Computed properties of Pb8Se3Te2S3 (P2/m)

This crystal was derived from Pb8Se3Te5 (P2/m; itself made from PbTe by substitution) by replacing 60% of the Te by S in an ordered pattern.

r2SCAN: meta-GGA DFT (VASP), gave the structure
HSE06: hybrid DFT (VASP), at the r2SCAN geometry
PBEsol: plane-wave DFT (VASP), relaxed for itself

Computing times, on virtual CPUs of a shared AMD EPYC server
Method | k-points | One run
r2SCAN (VASP) | 3×4×3 | 3.8 min on 8 CPUs
PBEsol (VASP) | 3×4×3 | 4.9 min on 2 CPUs
LAK (VASP) | 3×4×3 | 3.7 min on 6 CPUs
HSE06 (VASP) | 2×2×2 | 5.9 min on 16 CPUs
HSE12 (VASP) | 2×2×2 | 7 min on 16 CPUs
One run is the wall time to compute the 16-atom cell from scratch, at fixed geometry with those k-points, plus any analysis of its bands, orbitals and charges, which differs between methods.

A machine-learned potential finds that this structure, once disturbed, distorts and gains at least 8 meV per atom. Spin-orbit coupling is left out of the properties listed below, though the crystal holds Pb and Te. The formation energy's elemental references include the S8 molecule. Optical values are for the mean permittivity over polarisations, from direct transitions, broadened by 0.1 eV or more, and lack excitons, local fields and phonons. They have a k-mesh of their own (4×6×4), which can leave them a few per cent off. For HSE06 they come from the transitions of r2SCAN, all moved by the difference between the direct gaps, which can jump by a few tenths of an eV where that gap changes its k-point or its bands. The onset of absorption is not the band gap. In tests on known crystals, it was typically 23% too low in PBEsol and 8% too low in r2SCAN, but 9% too high with the hybrid HSE06.

The crystal is monoclinic (P2/m). Its primitive cell in POSCAR format:
Pb8Se3Te2S3
1.0
8.7603 0 -0.0033
0 6.2355 0
-4.3835 0 8.7548
Se Te S Pb
3 2 3 8
Direct
0.8696 0 0.7411
0.1304 0 0.2589
0 0.5 0.5
0.3804 0 0.7601
0.6196 0 0.2399
0.7555 0.5 0.0012
0.5 0.5 0.5
0.2445 0.5 0.9988
0.3858 0.5 0.7556
0.871 0.5 0.751
0.2298 0 0.9989
0.6142 0.5 0.2444
0 0 0.5
0.7702 0 0.0011
0.129 0.5 0.249
0.5 0 0.5

Property | r2SCAN | HSE06 | PBEsol
Band gap (eV) | 0.47 | 0.63 | 0.00
Formation energy (eV/atom) | −0.590 | n/a | −0.458
Volume per atom (Å³) | 29.88 | n/a | 28.75
Onset of strong absorption (10 per μm), in eV | 1.59 | 1.71 | n/a

In r2SCAN the valence edge is mainly Pb s, Se p and Te p; the conduction edge is mainly Pb p. LAK in the program VASP disagrees on the band gap, giving 0.95 eV.

At 0 K, the machine-learned potential PET-MAD-S 1.6 finds it unstable, with imaginary vibration at the zone centre (down to 73i cm⁻¹).